BiNiO2S (Pmm2)

This crystal was built from BiCoO2S (Pmm2; itself made from BiCoO3 by substitution) by replacing Co by Ni.

Method
rev-vdW-DF2: plane-wave DFT (VASP), gave the structure

Computing times, on virtual CPUs of a shared server
Method | k-points | One run
rev-vdW-DF2 (VASP) | 7×7×7 | 2.9 min on 8 CPUs
One run is the wall time to compute the 10-atom cell from scratch, at fixed geometry with those k-points, plus any analysis of its bands, orbitals and charges, which differs between methods.

The cell's proportions changed by 27% as it relaxed. A machine-learned potential finds that this structure, once disturbed, distorts and gains at least 272 meV per atom. The density of states is a broadened average over interpolated bands, and can be 20% or more from the value at the Fermi level itself. The properties listed below are for a state with no moment on Ni. The formation energy's elemental references include the S8 molecule.

Structure
{"space_group": "Pmm2 (No. 25)", "abc_angstrom": [3.82, 4.351, 4.131], "angles": [90, 90, 90], "sites": [["O", "1b", 0, 0.5, 0.2508], ["O", "1d", 0.5, 0.5, 0.8304], ["S", "1c", 0.5, 0, 0.4044], ["Ni", "1d", 0.5, 0.5, 0.3449], ["Bi", "1a", 0, 0, 0.9409]]}

Properties
Method | Formation energy (eV/atom) | Volume per atom (Å³) | Density of states within 0.4 eV of E_F (states/eV per atom)
rev-vdW-DF2 | −0.609 | 13.73 | 0.43

It has no band gap in rev-vdW-DF2, and the states at the Fermi level are mainly Ni d and O p.